Relaxed structures: ZnSnN2

Biaxial strain was applied to ZnSnN2 in the (11-20) plane. Positive strain is tensile. Indices refer to the conventional cell of the ordered crystal (R3m). On the cubic axes of the simpler crystal in which Zn and Sn aren't told apart, (11-20) is of the type {110}. The atoms and the rest of the lattice relaxed, so that the only stress is the imposed one.

ZnSnN2 (R3m), +0.75% biaxial strain in the (11-20) plane, relaxed in PBE (VASP):
{"group": "Cm", "cell": {"a": 5.977, "b": 3.408, "c": 5.929, "beta": 109.63}, "sites": [["N", "2a", 0.1236, 0.5, 0.8682], ["N", "2a", 0.128, 0, 0.3823], ["Sn", "2a", 0.0053, 0, 0.0167], ["Zn", "2a", 0.4931, 0, 0.4829]]}

ZnSnN2 (R3m), +1.5% biaxial strain in the (11-20) plane, relaxed in PBE (VASP):
{"group": "Cm", "cell": {"a": 6.021, "b": 3.393, "c": 5.973, "beta": 109.63}, "sites": [["N", "2a", 0.1245, 0.5, 0.8687], ["N", "2a", 0.128, 0, 0.3812], ["Sn", "2a", 0.0054, 0, 0.0173], ["Zn", "2a", 0.492, 0, 0.4827]]}

ZnSnN2 (R3m), +2.25% biaxial strain in the (11-20) plane, relaxed in PBE (VASP):
{"group": "Cm", "cell": {"a": 6.066, "b": 3.379, "c": 6.017, "beta": 109.63}, "sites": [["N", "2a", 0.1255, 0.5, 0.8695], ["N", "2a", 0.1279, 0, 0.3802], ["Sn", "2a", 0.0056, 0, 0.018], ["Zn", "2a", 0.491, 0, 0.4823]]}

ZnSnN2 (R3m), +2.25% biaxial strain in the (11-20) plane, other dimensions held, relaxed in PBE (VASP):
{"group": "Cm", "cell": {"a": 6.066, "b": 3.425, "c": 6.017, "beta": 109.63}, "sites": [["N", "2a", 0.1248, 0.5, 0.8703], ["N", "2a", 0.1275, 0, 0.3805], ["Sn", "2a", 0.0057, 0, 0.0177], ["Zn", "2a", 0.4919, 0, 0.4816]]}
